Relaxed structures: Nb2CoAl4

In Nb2CoAl4, the spins of the Co atoms were started parallel, alternating in sign from one plane of Co to the next, or absent. Indices refer to the conventional cell of the ordered crystal (Cm). The atoms, the lattice and the sizes of the moments relaxed in each state.

Nb2CoAl4 (Cm), spins ferromagnetic, relaxed in r2SCAN:
{"group": "Cm", "cell": {"a": 10.553, "b": 2.965, "c": 7.026, "beta": 101.51}, "sites": [["Al", "2a", 0.0787, 0.5, 0.6967], ["Al", "2a", 0.2841, 0, 0.8887], ["Al", "2a", 0.3547, 0.5, 0.5984], ["Al", "2a", 0.4073, 0, 0.284], ["Co", "2a", 0.2188, 0.5, 0.1312], ["Nb", "2a", 0.0084, 0, 0.9951], ["Nb", "2a", 0.148, 0, 0.406]]}

Nb2CoAl4 (Cm), spins ferromagnetic, relaxed in PBEsol:
{"group": "Cm", "cell": {"a": 10.51, "b": 2.906, "c": 7.047, "beta": 101.07}, "sites": [["Al", "2a", 0.0788, 0.5, 0.6945], ["Al", "2a", 0.2848, 0, 0.8937], ["Al", "2a", 0.3521, 0.5, 0.6013], ["Al", "2a", 0.406, 0, 0.285], ["Co", "2a", 0.2215, 0.5, 0.1295], ["Nb", "2a", 0.0097, 0, 0.9964], ["Nb", "2a", 0.1471, 0, 0.3996]]}

Nb2CoAl4 (Cm), spins alternating (001) planes, relaxed in r2SCAN:
{"group": "Cm", "cell": {"a": 10.544, "b": 2.965, "c": 7.03, "beta": 101.32}, "sites": [["Al", "2a", 0.079, 0.5, 0.6971], ["Al", "2a", 0.2844, 0, 0.8891], ["Al", "2a", 0.3547, 0.5, 0.5983], ["Al", "2a", 0.4072, 0, 0.2833], ["Co", "2a", 0.2186, 0.5, 0.1316], ["Nb", "2a", 0.0082, 0, 0.9946], ["Nb", "2a", 0.1479, 0, 0.4061]]}

Nb2CoAl4 (Cm), spins alternating (001) planes, relaxed in PBEsol:
{"group": "Cm", "cell": {"a": 10.509, "b": 2.904, "c": 7.051, "beta": 101.01}, "sites": [["Al", "2a", 0.0938, 0.5, 0.7152], ["Al", "2a", 0.148, 0, 0.3987], ["Al", "2a", 0.2152, 0.5, 0.1061], ["Al", "2a", 0.4212, 0, 0.3057], ["Co", "2a", 0.2784, 0, 0.87], ["Nb", "2a", 0.353, 0.5, 0.6003], ["Nb", "2a", 0.4903, 0.5, 0.004]]}

Nb2CoAl4 (Cm), spins alternating (010) planes, relaxed in r2SCAN:
{"group": "Cm", "cell": {"a": 10.572, "b": 2.947, "c": 7.045, "beta": 101.45}, "sites": [["Al", "2a", 0.0787, 0.5, 0.6964], ["Al", "2a", 0.284, 0, 0.8893], ["Al", "2a", 0.3545, 0.5, 0.5994], ["Al", "2a", 0.4069, 0, 0.2838], ["Co", "2a", 0.22, 0.5, 0.1305], ["Nb", "2a", 0.0078, 0, 0.9952], ["Nb", "2a", 0.1481, 0, 0.4053]]}

Nb2CoAl4 (Cm), spins alternating (010) planes, relaxed in PBEsol:
{"group": "Cm", "cell": {"a": 10.507, "b": 2.901, "c": 7.064, "beta": 100.96}, "sites": [["Al", "2a", 0.0786, 0.5, 0.6938], ["Al", "2a", 0.2847, 0, 0.8943], ["Al", "2a", 0.3518, 0.5, 0.6014], ["Al", "2a", 0.4065, 0, 0.2847], ["Co", "2a", 0.2215, 0.5, 0.1306], ["Nb", "2a", 0.0097, 0, 0.9955], ["Nb", "2a", 0.1472, 0, 0.3997]]}

Nb2CoAl4 (started in Cm), spins alternating (110) planes, relaxed in r2SCAN:
14
Lattice="-1.0372 5.4087 0.0084 0.0019 1.6007 5.6696 7.0465 -0.0384 0.0132" pbc="T T T"
Nb -0.976 5.334 0.034
Nb 3.452 3.897 0.434
Al 0.349 2.56 0.81
Al 4.852 1.283 1.17
Al 1.267 5.02 1.649
Co 5.525 3.582 2.052
Al 2.525 2.245 2.43
Nb -0.975 6.134 2.868
Nb 3.453 4.698 3.268
Al 0.35 3.36 3.645
Al 4.853 2.083 4.005
Al 1.268 5.82 4.484
Co 5.526 4.382 4.886
Al 2.526 3.046 5.265

Nb2CoAl4 (started in Cm), spins alternating (110) planes, relaxed in PBEsol:
14
Lattice="-1.0111 5.3598 -0.0015 -0.0012 1.5753 5.5909 7.0489 -0.0036 -0.0005" pbc="T T T"
Nb -0.965 5.264 0.025
Nb 3.521 3.897 0.411
Al 0.313 2.532 0.795
Al 4.849 1.323 1.135
Al 1.303 4.971 1.616
Co 5.571 3.548 2.016
Al 2.508 2.256 2.382
Nb -0.965 6.052 2.82
Nb 3.52 4.684 3.206
Al 0.312 3.32 3.59
Al 4.848 2.111 3.93
Al 1.303 5.759 4.412
Co 5.571 4.335 4.811
Al 2.508 3.044 5.177

Nb2CoAl4 (Cm), no spin, relaxed in r2SCAN:
{"group": "Cm", "cell": {"a": 10.611, "b": 2.893, "c": 7.068, "beta": 101.53}, "sites": [["Al", "2a", 0.0788, 0.5, 0.695], ["Al", "2a", 0.2838, 0, 0.891], ["Al", "2a", 0.3539, 0.5, 0.603], ["Al", "2a", 0.4052, 0, 0.286], ["Co", "2a", 0.2225, 0.5, 0.1274], ["Nb", "2a", 0.0081, 0, 0.9968], ["Nb", "2a", 0.1478, 0, 0.4007]]}

Nb2CoAl4 (Cm), no spin, relaxed in PBEsol:
{"group": "Cm", "cell": {"a": 10.524, "b": 2.893, "c": 7.065, "beta": 101.09}, "sites": [["Al", "2a", 0.0785, 0.5, 0.6935], ["Al", "2a", 0.2846, 0, 0.8942], ["Al", "2a", 0.3518, 0.5, 0.6022], ["Al", "2a", 0.4064, 0, 0.2853], ["Co", "2a", 0.2219, 0.5, 0.1301], ["Nb", "2a", 0.0095, 0, 0.9957], ["Nb", "2a", 0.1472, 0, 0.399]]}
